PdNiGe2 (Pmn21)

The starting structure is that of NiGe (Pnma), with 1/2 of the Ni replaced by Pd in one ordered arrangement.

How was it computed?
The geometry is from LDA (GPAW, 600 eV cutoff) under symmetry constraints. Values from the machine-learned potential MACE-MPA-0 follow a separate relaxation.

Computing times, on virtual CPUs of a shared server
Method | k-points | One run
LDA (GPAW) | 11×7×7 | 2.6 min on 4 CPUs
LAK (VASP) | 11×7×7 | not given
MACE-MPA-0 | n/a | under 1 s on 1 CPU
One run is the wall time to compute the 8-atom cell from scratch, at fixed geometry with those k-points, plus any analysis of its bands, orbitals and charges, which differs between methods.

The density of states is a broadened average over interpolated bands, and can be 20% or more from the value at the Fermi level itself. The properties listed below are for a state with no moment on Ni.

Where are the atoms?
Orthorhombic, Pmn21 (No. 31), with a = 3.487 Å, b = 5.483 Å, c = 5.922 Å
Ni 2a (0, 0.253, 0.691)
Ge 2a (0, 0.927, 0.412), 2a (0, 0.445, 0.086)
Pd 2a (0, 0.761, 0.812)

What does the calculation predict?
Method | Formation energy (eV/atom) | Volume per atom (Å³) | Bulk modulus (GPa) | Density of states at E_F (states/eV per atom)
LDA | −0.415 | 14.15 | n/a | 0.30
MACE-MPA-0 | −0.343 | 15.16 | 119 | n/a

It has no band gap in LDA.

What is known of its stability?
At 0 K, MACE-MPA-0 finds no imaginary vibration in a supercell of 64 atoms.